Relaxed structures: NiSnNb2O8

Biaxial strain was applied to NiSnNb2O8 in the (001) plane. Positive strain is tensile. Indices refer to the conventional cell of the ordered crystal (C2/m). The atoms and the rest of the lattice relaxed, so that the only stress is the imposed one.

NiSnNb2O8 (C2/m), -1% biaxial strain in the (001) plane, spin-polarized, relaxed in PBE (VASP):
{"group": "C2/m", "cell": {"a": 8.812, "b": 5.862, "c": 6.436, "beta": 91.4}, "sites": [["Nb", "4i", 0.1488, 0.5, 0.755], ["Ni", "2a", 0, 0, 0], ["O", "4i", 0.2269, 0, 0.0233], ["O", "4i", 0.2325, 0, 0.4746], ["O", "8j", 0.0207, 0.2338, 0.7468], ["Sn", "2c", 0, 0, 0.5]]}

NiSnNb2O8 (C2/m), -0.5% biaxial strain in the (001) plane, spin-polarized, relaxed in PBE (VASP):
{"group": "C2/m", "cell": {"a": 8.856, "b": 5.892, "c": 6.414, "beta": 91.47}, "sites": [["Nb", "4i", 0.149, 0.5, 0.7544], ["Ni", "2a", 0, 0, 0], ["O", "4i", 0.2261, 0, 0.0243], ["O", "4i", 0.2317, 0, 0.4745], ["O", "8j", 0.0217, 0.2341, 0.7465], ["Sn", "2c", 0, 0, 0.5]]}

NiSnNb2O8 (C2/m), +0.5% biaxial strain in the (001) plane, spin-polarized, relaxed in PBE (VASP):
{"group": "C2/m", "cell": {"a": 8.945, "b": 5.951, "c": 6.373, "beta": 91.61}, "sites": [["Nb", "4i", 0.1494, 0.5, 0.7532], ["Ni", "2a", 0, 0, 0], ["O", "4i", 0.2248, 0, 0.026], ["O", "4i", 0.2303, 0, 0.4744], ["O", "8j", 0.0238, 0.2346, 0.746], ["Sn", "2c", 0, 0, 0.5]]}

NiSnNb2O8 (C2/m), +1% biaxial strain in the (001) plane, spin-polarized, relaxed in PBE (VASP):
{"group": "C2/m", "cell": {"a": 8.99, "b": 5.981, "c": 6.353, "beta": 91.67}, "sites": [["Nb", "4i", 0.1497, 0.5, 0.7527], ["Ni", "2a", 0, 0, 0], ["O", "4i", 0.2241, 0, 0.0268], ["O", "4i", 0.2296, 0, 0.4742], ["O", "8j", 0.0249, 0.2349, 0.7458], ["Sn", "2c", 0, 0, 0.5]]}

NiSnNb2O8 (C2/m), +1% biaxial strain in the (001) plane, other dimensions held, spin-polarized, relaxed in PBE (VASP):
{"group": "C2/m", "cell": {"a": 8.99, "b": 5.981, "c": 6.393, "beta": 91.56}, "sites": [["Nb", "4i", 0.1499, 0.5, 0.7524], ["Ni", "2a", 0, 0, 0], ["O", "4i", 0.2239, 0, 0.0287], ["O", "4i", 0.2294, 0, 0.4734], ["O", "8j", 0.0255, 0.2345, 0.7452], ["Sn", "2c", 0, 0, 0.5]]}
